Crystal record: Ca2CuPtN (P4/mmm)

Ca2CuPtN was derived from Ca2CoPtN (P4/mmm) by replacing Co by Cu.

How was it computed?
The geometry is from PBEsol (our DFT code, 420 eV cutoff) under symmetry constraints. Values from the machine-learned potential PET-OMat-S follow a separate relaxation.

Computing times, on virtual CPUs of a shared AMD EPYC server
Method | k-points | One run
PBEsol (our DFT code) | 8×8×12 | 32 s on 1 CPU
r2SCAN (our DFT code) | 8×8×12 | 29 s on 1 CPU
mBEEF (VASP) | 8×8×12 | not given
HSE06 (our DFT code) | 7×7×10 | 40 s on 4 CPUs
PET-OMat-S | n/a | under 1 s on 1 CPU
One run is the wall time to compute the 5-atom cell from scratch, at fixed geometry with those k-points, plus any analysis of its bands, orbitals and charges, which differs between methods.

The plasma energy is the unscreened one, from the bands' slopes on the Fermi surface, which was sampled on a fine grid of its own, and not on the k-mesh. It is not the plasmon's energy, which is shifted by transitions between bands. Among metals that have been measured, Drude fits to optical data mostly come within 10% of such values for simple and noble metals. They are up to about 40% lower for transition metals and their compounds, and lower still for strongly correlated ones. The mean over directions is a root mean square, and can be far from the value in any one direction: here the values in the basal plane and along c differ by a factor of up to 1.7. Spin-orbit coupling can matter with Pt: in tests on metals with 5d elements, it lowered the plasma energy by 5% typically and 17% at most. The product ρλ of resistivity and mean free path follows from the Fermi surface alone, which was sampled on a fine grid of its own, and not on the k-mesh. It assumes one mean free path λ for all electrons, and gives neither ρ nor λ by itself. The smaller it is, the less resistivity a thin film's or wire's surfaces add. As a guide to real films it is rough: among metals that have been measured, fits to resistivity against thickness match it for some, and are larger for most, at times tenfold. The mean over directions is a harmonic one, and can be far from the value in any one direction: here the values in the basal plane and along c differ by a factor of up to 2.3. Spin-orbit coupling can matter with Pt: in tests on W and Pt, it raised ρλ by 10 to 25%.

What does the calculation predict?
Formation energy (eV/atom): PBEsol gives −0.628, PET-OMat-S gives −0.644
Volume per atom (Å³): PBEsol gives 17.20, PET-OMat-S gives 18.03
Drude plasma energy (mean over directions), in eV: PBEsol gives 1.50
Resistivity times mean free path, ρλ (mean over directions), in 10⁻¹⁶ Ω m²: PBEsol gives 65.4

It has no band gap in PBEsol, and the states at the Fermi level are mainly N p and Cu d. OptB88-vdW in the program VASP disagrees on the formation energy, giving −0.809 eV/atom.

What is known of its stability?
At 0 K, r2SCAN in our DFT code finds a vibration that is very soft or unstable, though the hybrid HSE06 in our DFT code finds no imaginary vibration at the zone centre.

Where are the atoms?
The crystal is tetragonal (P4/mmm). Its primitive cell in extended XYZ format, in Å:
5
Lattice="4.8592 0 0 0 4.8592 0 0 0 3.6432" pbc="T T T"
N 0 0 1.822
Ca 0 2.43 1.822
Ca 2.43 0 1.822
Cu 0 0 0
Pt 2.43 2.43 0